Crystal record: AgCrTe2 (P-3m1)

AgCrTe2 was modelled from CuCrTe2 (P-3m1; itself made from CrTe by substitution) by replacing Cu by Ag.

How was it computed?
Structure relaxed by PBEsol in the program Quantum ESPRESSO. Relaxed separately: the machine-learned potential PET-OMat-S.

Computing times, on virtual CPUs of a shared Intel Xeon server
Method | k-points | One run
PBEsol (Quantum ESPRESSO) | 11×11×7 | 2.2 min on 8 CPUs
rSCAN (VASP) | 11×11×7 | not given
HSE03 (VASP) | 6×6×4 | not given
PET-OMat-S | n/a | under 1 s on 1 CPU
One run is the wall time to compute the 4-atom cell from scratch, at fixed geometry with those k-points, plus any analysis of its bands, orbitals and charges, which differs between methods.

The Fermi velocity is from interpolated bands, which at times puts it 10 to 20% too low. The density of states is a broadened average over interpolated bands, and can be 20% or more from the value at the Fermi level itself. The spins were started parallel, and another order may lie lower.

Where are the atoms?
The crystal is trigonal (P-3m1). Its primitive cell in JSON:
{"lattice_angstrom": [[4.1679, 0.0, 0.0], [-2.0839, 3.6095, 0.0], [0.0, 0.0, 6.0864]], "species": ["Cr", "Ag", "Te", "Te"], "fractional": [[0.0, 0.0, 0.0], [0.0, 0.0, 0.5], [0.6667, 0.3333, 0.2234], [0.3333, 0.6667, 0.7766]]}

What does the calculation predict?
Property | Method and value
Formation energy (eV/atom) | PBEsol gives −0.051, PET-OMat-S gives −0.131
Spin moment per atom (μB) | PBEsol gives 0.77
Volume per atom (Å³) | PBEsol gives 22.89, PET-OMat-S gives 24.06
Bulk modulus (GPa) | PET-OMat-S gives 57
Density of states at E_F (states/eV per atom) | PBEsol gives 0.30
Mean Fermi velocity (10⁵ m/s) | PBEsol gives 4.3

It has no band gap in PBEsol, and the states at the Fermi level are mainly Te p and Cr d.

What is known of its stability?
At 0 K, PET-OMat-S finds no imaginary vibration in a supercell of 32 atoms.